Magnetic moments of Rb2Li3FeO4 (Ibam)

The starting structure is that of Cs2Li3GaO4 (Ibam), with Ga replaced by Fe, and Cs replaced by Rb.

VASP relaxed the atoms and the lattice in PBE+U, with PBE PAW potentials (Li_sv, O, Fe_pv, Rb_sv), a 520 eV cutoff, Gaussian smearing of 0.05 eV, U = 5.3 eV on Fe d and 5×5×5 k-points along the computed cell's own vectors. r2SCAN was run once at that geometry, with no U, from the same starting spins. The spins are collinear and spin–orbit coupling is left out, so no moment has an orbital part. An atom's moment is the part within a sphere round it, so the atoms' moments needn't add up to the cell's. In a test, such moments on V to Ni lay typically 0.2 to 0.4 μB from measured ordered moments. In a test, a search of spin orders like the one below ended with antiparallel spins for three in four known antiferromagnets, and with parallel ones for seven in eight ferromagnets.

Computing times, on virtual CPUs of a shared Intel Xeon server
Method | k-points | Work | Runs | Total CPU time
PBE+U (VASP) | 5×5×5 | 1 cell of 20 atoms, relaxed | 3 | 77 min
r2SCAN (VASP) | 5×5×5 | 1 cell of 20 atoms, fixed geometry | 1 | 1.9 h
A total includes any relaxation, mostly from another method's geometry, and further runs for band edges, spin states, other properties or references, whose cells and meshes can differ.

The PBE+U formation energy is against the pure elements, each relaxed by the same method but with no U on Fe. It includes the fitted corrections of Wang et al. (2021) that the Materials Project uses: −0.687 eV for each O and −2.256 eV for each Fe. In a test on known compounds, such values lay typically 0.05 eV per atom from measured enthalpies, and over 0.18 in one case of ten. It doesn't show whether the crystal is stable against other compounds.

The crystal is orthorhombic, Ibam (No. 72), with a = 4.989 Å, b = 9.906 Å, c = 11.591 Å. These and the sites are of the conventional cell, and the computed one has 20 atoms.

Element | Site | Position | Spin moment in PBE+U (μB) | Spin moment in r2SCAN (μB)
Li | 8g | 0, 0.2594, 1/4 | 0.00 | 0.00
Li | 4b | 0, 1/2, 1/4 | 0.00 | 0.00
O | 16k | 0.2376, 0.1199, 0.1707 | 0.16 | 0.21
Fe | 4a | 0, 0, 1/4 | 4.12 | 3.90
Rb | 8j | 0.2336, 0.3707, 0 | 0.00 | 0.00

Property | Method and value
Net spin moment of the 20-atom cell | PBE+U gives 10.00 μB, r2SCAN gives 10.00 μB
Formation energy | PBE+U gives −1.875 eV/atom
Volume | PBE+U gives 14.32 Å³ per atom

In PBE+U the state given has parallel spins, and a gap at the computed k-points. Its spins started with sizes of 5 μB on Fe. The crystal was first relaxed from a start with parallel spins, and one other pattern of signs was then tried at that geometry. The first state is the one given. The other had antiparallel spins that cancel, and lay within 1 meV per atom of Fe of it, above or below. So small a difference leaves the true order open. The relaxation kept the symmetry of the atoms and their starting spins. Any distortions of under 0.02 Å were then averaged out.